Relaxed structures: ScZrRuIn

Films of ScZrRuIn with (110) faces were cut to different thicknesses. Each has the bulk's composition, and bare surfaces. The in-plane lattice was held at the bulk's, and all atoms relaxed.

The (110) surface of ScZrRuIn (P4mm), 4.5 Å film, relaxed in r2SCAN:
8
Lattice="7.4 0 0 0 4.5904 0 0 0 15.2713" pbc="T T F"
In 2.126 0 6.488
Zr 4.325 2.295 6.478
Sc 7.349 2.295 6.451
Ru 5.772 0 6.667
Ru 5.772 2.295 8.605
Zr 4.325 0 8.794
Sc 7.349 0 8.82
In 2.126 2.295 8.784

The (110) surface of ScZrRuIn (P4mm), 4.5 Å film, relaxed in PBEsol:
8
Lattice="7.3544 0 0 0 4.5426 0 0 0 15.2713" pbc="T T F"
In 2.114 0 6.502
Zr 4.295 2.271 6.485
Sc 7.302 2.271 6.458
Ru 5.741 0 6.674
Ru 5.741 2.271 8.597
Zr 4.295 0 8.786
Sc 7.302 0 8.813
In 2.114 2.271 8.769

The (110) surface of ScZrRuIn (P4mm), 6.8 Å film, relaxed in r2SCAN:
12
Lattice="7.4 0 0 0 4.5904 0 0 0 17.5426" pbc="T T F"
In 2.141 0 6.356
Zr 4.317 2.295 6.428
Sc 7.35 2.295 6.38
Ru 5.791 0 6.641
Zr 4.244 0 8.771
Sc 7.393 0 8.771
In 2.101 2.295 8.771
Ru 5.783 2.295 8.771
Ru 5.791 0 10.901
Zr 4.317 2.295 11.115
In 2.141 0 11.186
Sc 7.35 2.295 11.162

The (110) surface of ScZrRuIn (P4mm), 6.8 Å film, relaxed in PBEsol:
12
Lattice="7.3544 0 0 0 4.5426 0 0 0 17.5426" pbc="T T F"
In 2.128 0 6.376
Sc 7.305 2.271 6.416
Zr 4.292 2.271 6.475
Ru 5.759 0 6.665
Sc 0 0 8.771
Zr 4.194 0 8.771
In 2.076 2.271 8.771
Ru 5.767 2.271 8.771
Ru 5.759 0 10.878
Zr 4.292 2.271 11.068
Sc 7.305 2.271 11.126
In 2.128 0 11.167

The (110) surface of ScZrRuIn (P4mm), 9.1 Å film, relaxed in r2SCAN:
16
Lattice="7.4 0 0 0 4.5904 0 0 0 19.8139" pbc="T T F"
Sc 7.348 2.295 6.315
In 2.155 0 6.396
Zr 4.359 2.295 6.47
Ru 5.804 0 6.637
Sc 7.39 0 8.723
In 2.041 2.295 8.681
Ru 5.838 2.295 8.723
Zr 4.211 0 8.767
Zr 4.211 2.295 11.047
In 2.041 0 11.133
Ru 5.838 0 11.091
Sc 7.39 2.295 11.091
Ru 5.804 2.295 13.177
Zr 4.359 0 13.343
In 2.155 2.295 13.418
Sc 7.348 0 13.499

The (110) surface of ScZrRuIn (P4mm), 9.1 Å film, relaxed in PBEsol:
16
Lattice="7.3544 0 0 0 4.5426 0 0 0 19.8139" pbc="T T F"
In 2.137 0 6.444
Sc 7.299 2.271 6.352
Zr 4.331 2.271 6.516
Ru 5.777 0 6.66
Sc 7.343 0 8.734
In 2.029 2.271 8.696
Ru 5.807 2.271 8.735
Zr 4.181 0 8.783
Zr 4.181 2.271 11.031
In 2.029 0 11.118
Ru 5.807 0 11.079
Sc 7.343 2.271 11.08
Ru 5.777 2.271 13.154
Zr 4.331 0 13.298
In 2.137 2.271 13.37
Sc 7.299 0 13.462

The (110) surface of ScZrRuIn (P4mm), 11.4 Å film, relaxed in r2SCAN:
20
Lattice="7.4 0 0 0 4.5904 0 0 0 22.0852" pbc="T T F"
Sc 7.347 2.295 6.303
In 2.173 0 6.351
Zr 4.348 2.295 6.455
Ru 5.792 0 6.617
Sc 7.397 0 8.693
In 2.062 2.295 8.679
Ru 5.836 2.295 8.734
Zr 4.246 0 8.761
In 2.036 0 11.043
Ru 5.863 0 11.043
Zr 4.181 2.295 11.043
Sc 7.384 2.295 11.043
Zr 4.246 0 13.324
Sc 7.397 0 13.392
In 2.062 2.295 13.406
Ru 5.836 2.295 13.351
Ru 5.792 0 15.468
Zr 4.348 2.295 15.63
In 2.173 0 15.734
Sc 7.347 2.295 15.783

The (110) surface of ScZrRuIn (P4mm), 11.4 Å film, relaxed in PBEsol:
20
Lattice="7.3544 0 0 0 4.5426 0 0 0 22.0852" pbc="T T F"
In 2.153 0 6.413
Sc 7.3 2.271 6.362
Zr 4.32 2.271 6.513
Ru 5.764 0 6.655
Sc 0 0 8.719
In 2.052 2.271 8.714
Zr 4.211 0 8.788
Ru 5.803 2.271 8.76
In 2.024 0 11.043
Ru 5.83 0 11.043
Zr 4.162 2.271 11.043
Sc 7.333 2.271 11.043
Zr 4.211 0 13.297
Ru 5.803 2.271 13.325
Sc 0 0 13.366
In 2.052 2.271 13.371
Ru 5.764 0 15.43
Zr 4.32 2.271 15.572
In 2.153 0 15.673
Sc 7.3 2.271 15.724
